Relaxed structures: AlSc2N3

The amount of C in AlSc2N3 was varied, by putting it in place of one N atom (site 2 of 2) in cells of 30 and 12 atoms. In each cell the atoms and the lattice relaxed.

C substituting for N (site 2 of 2) in AlSc2N3 (Immm), 6.67% C, spin-polarized, relaxed in PBE (VASP):
{"group": "C2/m", "cell": {"a": 10.293, "b": 9.266, "c": 7.649, "beta": 118.48}, "sites": [["Al", "2b", 0, 0.5, 0], ["Al", "4i", 0.0997, 0, 0.3996], ["Al", "4i", 0.1928, 0.5, 0.7922], ["C", "2d", 0, 0.5, 0.5], ["N", "4h", 0, 0.1547, 0.5], ["N", "4i", 0.0978, 0, 0.8964], ["N", "4i", 0.1995, 0.5, 0.299], ["N", "8j", 0.1004, 0.3433, 0.9024], ["N", "8j", 0.1998, 0.1558, 0.3006], ["Sc", "4g", 0, 0.1652, 0], ["Sc", "8j", 0.1003, 0.331, 0.3973], ["Sc", "8j", 0.1998, 0.166, 0.8007]]}

C substituting for N (site 2 of 2) in AlSc2N3 (Immm), 16.7% C, spin-polarized, relaxed in PBE (VASP):
{"group": "C2/m", "cell": {"a": 5.457, "b": 9.321, "c": 5.445, "beta": 110.5}, "sites": [["Al", "4i", 0.2471, 0.5, 0.7561], ["C", "2b", 0, 0.5, 0], ["N", "2c", 0, 0, 0.5], ["N", "4g", 0, 0.1565, 0], ["N", "4h", 0, 0.3431, 0.5], ["Sc", "8j", 0.2458, 0.1684, 0.7483]]}
